RbSnP (R3m)

This crystal was modelled from KSnP (R3m) by replacing K by Rb.

We optimised the atoms and lattice with plane-wave r2SCAN in VASP, keeping the symmetry. We then ran G0W0@PBE (VASP) on the result.

Computing times, on virtual CPUs of a shared Intel Xeon server
Method | k-points | One run
r2SCAN (VASP) | 8×8×8 | not given
r2SCAN+D3(BJ) (GPAW) | 8×8×8 | 6.6 min on 2 CPUs
HLE17 (VASP) | 8×8×8 | not given
DD-RSH-CAM (VASP) | 5×5×5 | not given
HSE06 (VASP) | 4×4×4 | not given
G0W0@PBE (VASP) | 4×4×4 | not given
evGW0@PBEsol (VASP) | 4×4×4 | not given
One run is the wall time to compute the 3-atom cell from scratch, at fixed geometry with those k-points, plus any analysis of its bands, orbitals and charges, which differs between methods. One run of DD-RSH-CAM (VASP) leaves out the run for its permittivity. Semilocal runs correct the energies, forces and stresses of HSE06 (VASP) for a coarse k-mesh, and a single run's time leaves them out.

The G0W0@PBE gap is rough, as its basis and k-mesh aren't fully converged. The formation energy's elemental references include orthorhombic P. A mobility here is the drift mobility that phonons alone allow, with no impurities, defects or alloy disorder; a Hall mobility can be 0.6 to 2 times that. It is from the Boltzmann equation at the r2SCAN geometry, with bands fitted to a separate HSE06 run and spin–orbit coupling added. The phonons and couplings are PBEsol's, as the program for them takes no meta-GGA. The phonons are adjusted to match the speeds of sound and zone-centre vibrations of r2SCAN (VASP), and PBEsol's permittivity is lowered by a rule tuned to measured ones. In tests with r2SCAN the mobility was 0.7 to 1.2 times the highest measured one for the purest crystals (Si, Ge, GaAs and InP). Across 33 crystals this ratio was typically 1.3, as it was with PBEsol, and between 0.8 and 5 in four cases out of five. A change of under about 10% can be numerical.

Method | Band gap (eV) | Formation energy (eV/atom) | Volume per atom (Å³) | Electron mobility at 300 K (mean over directions), in cm²/(V s)
r2SCAN | 1.00 | −0.423 | 31.50 | 757
G0W0@PBE | 1.13 | n/a | n/a | n/a

In r2SCAN the gap is nearly direct; the valence edge is mainly P p and Sn p; the conduction edge is mainly P s, Sn s and Sn p. The self-consistent evGW0@PBEsol in the program VASP gives a band gap of 1.13 eV. All-electron LDA in the program FLEUR disagrees on the band gap, giving 0.53 eV. Local-orbital LDA in the program SIESTA disagrees on the band gap, giving 0.62 eV.

At 0 K, r2SCAN finds no imaginary vibration at the zone centre.

The crystal is trigonal (R3m). Its primitive cell in extended XYZ format, in Å:
3
Lattice="4.0382 0 0 -2.0191 -3.4972 0 0 2.3314 -6.6917" pbc="T T T"
P 0 0 -4.314
Rb 0 0 -0.021
Sn 0 -2.331 -3.064